Relaxed structures: Ba2SrCu3O6

Biaxial strain was applied to Ba2SrCu3O6 in the (100) plane. Positive strain is tensile. Indices refer to the conventional cell of the ordered crystal (C2/m). On the tetragonal axes of the simpler crystal in which Ba and Sr aren't told apart, (100) is of the type {112}. The atoms and the rest of the lattice relaxed, so that the only stress is the imposed one.

Ba2SrCu3O6 (C2/m), +0.8% biaxial strain in the (100) plane, relaxed in r2SCAN:
{"group": "C2/m", "cell": {"a": 9.257, "b": 5.629, "c": 6.735, "beta": 93.25}, "sites": [["Ba", "4i", 0.1701, 0.5, 0.6655], ["Cu", "2c", 0, 0, 0.5], ["Cu", "4i", 0.162, 0.5, 0.1607], ["O", "4e", 0.25, 0.25, 0], ["O", "8j", 0.0744, 0.2462, 0.3204], ["Sr", "2a", 0, 0, 0]]}

Ba2SrCu3O6 (C2/m), +0.8% biaxial strain in the (100) plane, relaxed in PBEsol:
{"group": "C2/m", "cell": {"a": 9.179, "b": 5.594, "c": 6.687, "beta": 93.37}, "sites": [["Ba", "4i", 0.1699, 0.5, 0.6657], ["Cu", "2c", 0, 0, 0.5], ["Cu", "4i", 0.1622, 0.5, 0.1613], ["O", "4e", 0.25, 0.25, 0], ["O", "8j", 0.0747, 0.2458, 0.3205], ["Sr", "2a", 0, 0, 0]]}

Ba2SrCu3O6 (C2/m), +0.8% biaxial strain in the (100) plane, relaxed in HSE06:
{"group": "C2/m", "cell": {"a": 9.231, "b": 5.649, "c": 6.74, "beta": 93.8}, "sites": [["Ba", "4i", 0.1696, 0.5, 0.6664], ["Cu", "2c", 0, 0, 0.5], ["Cu", "4i", 0.1624, 0.5, 0.1609], ["O", "4e", 0.25, 0.25, 0], ["O", "8j", 0.0752, 0.2465, 0.321], ["Sr", "2a", 0, 0, 0]]}

Ba2SrCu3O6 (C2/m), +1.6% biaxial strain in the (100) plane, relaxed in r2SCAN:
{"group": "C2/m", "cell": {"a": 9.204, "b": 5.674, "c": 6.789, "beta": 93.12}, "sites": [["Ba", "4i", 0.17, 0.5, 0.666], ["Cu", "2c", 0, 0, 0.5], ["Cu", "4i", 0.1623, 0.5, 0.161], ["O", "4e", 0.25, 0.25, 0], ["O", "8j", 0.0747, 0.2459, 0.3208], ["Sr", "2a", 0, 0, 0]]}

Ba2SrCu3O6 (C2/m), +1.6% biaxial strain in the (100) plane, relaxed in PBEsol:
{"group": "C2/m", "cell": {"a": 9.124, "b": 5.638, "c": 6.74, "beta": 93.21}, "sites": [["Ba", "4i", 0.1698, 0.5, 0.6662], ["Cu", "2c", 0, 0, 0.5], ["Cu", "4i", 0.1625, 0.5, 0.1616], ["O", "4e", 0.25, 0.25, 0], ["O", "8j", 0.075, 0.2455, 0.3208], ["Sr", "2a", 0, 0, 0]]}

Ba2SrCu3O6 (C2/m), +1.6% biaxial strain in the (100) plane, relaxed in HSE06:
{"group": "C2/m", "cell": {"a": 9.178, "b": 5.694, "c": 6.794, "beta": 93.65}, "sites": [["Ba", "4i", 0.1695, 0.5, 0.6669], ["Cu", "2c", 0, 0, 0.5], ["Cu", "4i", 0.1626, 0.5, 0.1612], ["O", "4e", 0.25, 0.25, 0], ["O", "8j", 0.0754, 0.2463, 0.3214], ["Sr", "2a", 0, 0, 0]]}

Ba2SrCu3O6 (C2/m), +2.4% biaxial strain in the (100) plane, relaxed in r2SCAN:
{"group": "C2/m", "cell": {"a": 9.153, "b": 5.719, "c": 6.842, "beta": 92.99}, "sites": [["Ba", "4i", 0.1698, 0.5, 0.6665], ["Cu", "2c", 0, 0, 0.5], ["Cu", "4i", 0.1626, 0.5, 0.1612], ["O", "4e", 0.25, 0.25, 0], ["O", "8j", 0.075, 0.2457, 0.3211], ["Sr", "2a", 0, 0, 0]]}

Ba2SrCu3O6 (C2/m), +2.4% biaxial strain in the (100) plane, relaxed in PBEsol:
{"group": "C2/m", "cell": {"a": 9.073, "b": 5.683, "c": 6.793, "beta": 93.04}, "sites": [["Ba", "4i", 0.1696, 0.5, 0.6668], ["Cu", "2c", 0, 0, 0.5], ["Cu", "4i", 0.1627, 0.5, 0.1618], ["O", "4e", 0.25, 0.25, 0], ["O", "8j", 0.0753, 0.2453, 0.3211], ["Sr", "2a", 0, 0, 0]]}

Ba2SrCu3O6 (C2/m), +2.4% biaxial strain in the (100) plane, relaxed in HSE06:
{"group": "C2/m", "cell": {"a": 9.127, "b": 5.739, "c": 6.847, "beta": 93.5}, "sites": [["Ba", "4i", 0.1694, 0.5, 0.6675], ["Cu", "2c", 0, 0, 0.5], ["Cu", "4i", 0.1629, 0.5, 0.1614], ["O", "4e", 0.25, 0.25, 0], ["O", "8j", 0.0757, 0.246, 0.3218], ["Sr", "2a", 0, 0, 0]]}

Ba2SrCu3O6 (C2/m), +2.4% biaxial strain in the (100) plane, other dimensions held, relaxed in r2SCAN:
{"group": "C2/m", "cell": {"a": 9.314, "b": 5.719, "c": 6.842, "beta": 93.46}, "sites": [["Ba", "4i", 0.1695, 0.5, 0.667], ["Cu", "2c", 0, 0, 0.5], ["Cu", "4i", 0.1626, 0.5, 0.1613], ["O", "4e", 0.25, 0.25, 0], ["O", "8j", 0.0753, 0.2459, 0.3211], ["Sr", "2a", 0, 0, 0]]}

Ba2SrCu3O6 (C2/m), +2.4% biaxial strain in the (100) plane, other dimensions held, relaxed in PBEsol:
{"group": "C2/m", "cell": {"a": 9.237, "b": 5.683, "c": 6.793, "beta": 93.6}, "sites": [["Ba", "4i", 0.1693, 0.5, 0.6673], ["Cu", "2c", 0, 0, 0.5], ["Cu", "4i", 0.1628, 0.5, 0.162], ["O", "4e", 0.25, 0.25, 0], ["O", "8j", 0.0756, 0.2455, 0.3213], ["Sr", "2a", 0, 0, 0]]}

Ba2SrCu3O6 (C2/m), +2.4% biaxial strain in the (100) plane, other dimensions held, relaxed in HSE06:
{"group": "C2/m", "cell": {"a": 9.288, "b": 5.739, "c": 6.847, "beta": 94.02}, "sites": [["Ba", "4i", 0.1691, 0.5, 0.6679], ["Cu", "2c", 0, 0, 0.5], ["Cu", "4i", 0.1629, 0.5, 0.1615], ["O", "4e", 0.25, 0.25, 0], ["O", "8j", 0.0759, 0.2462, 0.3217], ["Sr", "2a", 0, 0, 0]]}
